Monoclinic Co2PdPtMn8 from first principles

Co2PdPtMn8 was built from CoPdNi4 (Cmmm) by replacing 50% of the Pd by Pt in an ordered pattern, then replacing Ni by Mn.

The geometry is from PBEsol (420 eV cutoff) under symmetry constraints. Values from the machine-learned potential MACE-MPA-0 follow a separate relaxation.

Computing times, on virtual CPUs of a shared AMD EPYC server
Method | k-points | One run
PBEsol | 7×7×6 | 2.2 min on 2 CPUs
HSE06 | 7×7×6 | 3 min on 16 CPUs
MACE-MPA-0 | n/a | under 1 s on 1 CPU
PBEsol+DMFT (w2dynamics) | 8×8×6 | not given
One run is the wall time to compute the 12-atom cell from scratch, at fixed geometry with those k-points, plus any analysis of its bands, orbitals and charges, which differs between methods. DMFT's k-points and times are for primitive cells, which can have fewer atoms, and one run covers its bands and all the iterations of its loop.

The formation energy's elemental references include antiferromagnetic fcc Mn. Bulk Co2PdPtMn8 was computed with parallel spins. At its relaxed geometry under PBEsol, the lower of two antiparallel starts ends about 35 meV per magnetic atom higher, and no other order was tried.

Formation energy (eV/atom): MACE-MPA-0 gives −0.001
Volume per atom (Å³): MACE-MPA-0 gives 12.62
Bulk modulus (GPa): MACE-MPA-0 gives 76

r2SCAN in a DFT program has no result, as its relaxation didn't settle in 14 steps. The hybrid HSE12s in a DFT program has no result, as its electronic state failed the program's own checks. Dynamical mean-field theory (PBEsol+DMFT in w2dynamics; U = 7.3 eV and J = 0.88 eV on Co d; U = 6 eV and J = 0.76 eV on Mn d; U = 5.1 eV and J = 0.7 eV on Pd d) describes the paramagnet at 600 K. Such results depend on U and J. The paramagnet is a metal whose quasiparticles are damped, so its mass enhancement is rough. It has a mass enhancement of 3.8 and unscreened d moments of up to 1.9 μB.

At 0 K, MACE-MPA-0 finds no imaginary vibration in a supercell of 48 atoms.

The crystal is monoclinic (C2/m). Its primitive cell in extended XYZ format, in Å:
12
Lattice="3.5794 0.0001 3.565 -3.5794 -0.0001 3.565 1.7895 -5.4563 0" pbc="T T T"
Co 0 0 0
Co 0 0 3.565
Mn -1.79 -1.828 3.561
Mn 1.79 -1.828 3.569
Mn 0 -3.628 3.561
Mn 3.579 -3.628 3.569
Mn 1.79 -3.629 1.782
Mn 1.789 -3.629 5.347
Mn 0 -1.828 5.347
Mn 0 -1.828 1.782
Pt 1.79 0 1.782
Pd -1.79 0 1.782